Crystal record: MnCoPtNi (Pmm2)

The starting structure is that of FePt (P4/mmm), with half of the Pt replaced by Ni and Fe replaced by equal parts of Mn and Co in one ordered arrangement.

How was it computed?
We optimised the atoms and lattice with plane-wave PBEsol in our DFT code, keeping the symmetry. For comparison we relaxed it with the machine-learned potential SevenNet-0.

Computing times, on virtual CPUs of a shared Intel Xeon (Granite Rapids) server
Method | k-points | One run
PBEsol (our DFT code) | 13×10×7 | 54 s on 8 CPUs
SevenNet-0 | n/a | under 1 s on 1 CPU
One run is the wall time to compute the 4-atom cell from scratch, at fixed geometry with those k-points, plus any analysis of its bands, orbitals and charges, which differs between methods.

The density of states is a broadened average over interpolated bands, and can be 20% or more from the value at the Fermi level itself. The formation energy's elemental references include antiferromagnetic fcc Mn. The Fermi velocity is from interpolated bands, which at times puts it 10 to 20% too low. Bulk MnCoPtNi was computed with parallel spins. At its relaxed geometry under PBEsol, the lower of two antiparallel starts ends within 15 meV per magnetic atom, so the true order is left open.

What does the calculation predict?
Property | PBEsol | SevenNet-0
Formation energy (eV/atom) | −0.055 | −0.074
Spin moment per atom (μB) | 1.50 | n/a
Volume per atom (Å³) | 12.27 | 12.25
Bulk modulus (GPa) | n/a | 148
Density of states at E_F (states/eV per atom) | 1.13 | n/a
Mean Fermi velocity (10⁵ m/s) | 2.3 | n/a

It has no band gap in PBEsol, and the states at the Fermi level are mainly Co d and Mn d. Local-orbital LDA in the program SIESTA disagrees on the density of states at E_F, giving 1.43 states/eV per atom.

What is known of its stability?
At 0 K, SevenNet-0 finds no imaginary vibration in a supercell of 64 atoms.

Where are the atoms?
The crystal is orthorhombic (Pmm2). Its primitive cell in extended XYZ format, in Å:
4
Lattice="2.6451 0 0 0 3.5803 0 0 0 5.184" pbc="T T T"
Mn 0 0 0.078
Co 0 0 2.502
Ni 1.323 1.79 1.333
Pt 1.323 1.79 3.863